Relaxed structures: MgSnSe2

In MgSnSe2, every Mg atom was replaced by Ca or Sr. Each began in the structure of MgSnSe2, and the atoms and the lattice relaxed within its symmetry.

MgSnSe2 (R-3m), relaxed in PBEsol (VASP):
{"group": "R-3m", "cell": {"a": 4.049, "c": 19.977}, "sites": [["Mg", "3a", 0, 0, 0], ["Se", "6c", 0, 0, 0.2592], ["Sn", "3b", 0, 0, 0.5]]}

MgSnSe2 (R-3m), relaxed in MS-B86bl (VASP):
{"group": "R-3m", "cell": {"a": 4.09, "c": 20.267}, "sites": [["Mg", "3a", 0, 0, 0], ["Se", "6c", 0, 0, 0.2592], ["Sn", "3b", 0, 0, 0.5]]}

MgSnSe2 (R-3m), relaxed in LDA (SIESTA):
{"group": "R-3m", "cell": {"a": 4.044, "c": 19.893}, "sites": [["Mg", "3a", 0, 0, 0], ["Se", "6c", 0, 0, 0.2596], ["Sn", "3b", 0, 0, 0.5]]}

CaSnSe2 (R-3m), relaxed in PBEsol (VASP):
{"group": "R-3m", "cell": {"a": 4.189, "c": 20.816}, "sites": [["Ca", "3a", 0, 0, 0], ["Se", "6c", 0, 0, 0.2524], ["Sn", "3b", 0, 0, 0.5]]}

CaSnSe2 (R-3m), relaxed in MS-B86bl (VASP):
{"group": "R-3m", "cell": {"a": 4.278, "c": 21.101}, "sites": [["Ca", "3a", 0, 0, 0], ["Se", "6c", 0, 0, 0.2517], ["Sn", "3b", 0, 0, 0.5]]}

CaSnSe2 (R-3m), relaxed in LDA (SIESTA):
{"group": "R-3m", "cell": {"a": 4.157, "c": 20.659}, "sites": [["Ca", "3a", 0, 0, 0], ["Se", "6c", 0, 0, 0.2536], ["Sn", "3b", 0, 0, 0.5]]}

SrSnSe2 (R-3m), relaxed in PBEsol (VASP):
{"group": "R-3m", "cell": {"a": 4.311, "c": 21.285}, "sites": [["Se", "6c", 0, 0, 0.248], ["Sn", "3b", 0, 0, 0.5], ["Sr", "3a", 0, 0, 0]]}

SrSnSe2 (R-3m), relaxed in MS-B86bl (VASP):
{"group": "R-3m", "cell": {"a": 4.399, "c": 21.593}, "sites": [["Se", "6c", 0, 0, 0.2476], ["Sn", "3b", 0, 0, 0.5], ["Sr", "3a", 0, 0, 0]]}

SrSnSe2 (R-3m), relaxed in LDA (SIESTA):
{"group": "R-3m", "cell": {"a": 4.283, "c": 21.132}, "sites": [["Se", "6c", 0, 0, 0.2488], ["Sn", "3b", 0, 0, 0.5], ["Sr", "3a", 0, 0, 0]]}
